Li3Ag3Cl5Br (P3m1)

The starting structure is that of LiCl (Fm-3m), with 1/6 of the Cl replaced by Br and 1/2 of the Li replaced by Ag in one ordered arrangement.

The geometry is from PBEsol (VASP, 520 eV cutoff) under symmetry constraints. Single-point runs followed with the hybrid HSE06@PBE (GPAW) and r2SCAN (GPAW). Values from the machine-learned potential SevenNet-l3i5 follow a separate relaxation.

Computing times, on virtual CPUs of a shared server
Method | k-points | One run
PBEsol (VASP) | 8×8×2 | not given
r2SCAN (GPAW) | 8×8×2 | 8.9 min on 6 CPUs
HSE06@PBE (GPAW) | 5×5×1 | 85 s on 4 CPUs
SevenNet-l3i5 | n/a | under 1 s on 1 CPU
One run is the wall time to compute the 12-atom cell from scratch, at fixed geometry with those k-points, plus any analysis of its bands, orbitals and charges, which differs between methods.

The formation energy's elemental references include the Br2 molecule.

Trigonal, P3m1 (No. 156), with a = 3.714 Å, c = 18.868 Å
Li 1c (2/3, 1/3, 0.3468), 1a (0, 0, 0.4986), 1b (1/3, 2/3, 0.6504)
Cl 1c (2/3, 1/3, 0.0953), 1a (0, 0, 0.2719), 1b (1/3, 2/3, 0.4227), 1c (2/3, 1/3, 0.5744), 1a (0, 0, 0.7252)
Br 1b (1/3, 2/3, 0.9104)
Ag 1a (0, 0, 0.0060), 1b (1/3, 2/3, 0.1831), 1c (2/3, 1/3, 0.8152)

Li has 6 Cl at 2.57 to 2.58 Å.

At 0 K, SevenNet-l3i5 finds a vibration that is very soft or unstable.

Property | Method and value
Band gap (eV) | PBEsol gives 1.41, HSE06@PBE gives 2.85, r2SCAN gives 2.12
Formation energy (eV/atom) | PBEsol gives −1.125, SevenNet-l3i5 gives −1.121
Volume per atom (Å³) | PBEsol gives 18.78, SevenNet-l3i5 gives 20.29
Harmonic-mean electron mass (m_e) | PBEsol gives 0.346

In PBEsol the gap is direct; the valence edge is mainly Ag d and Br p.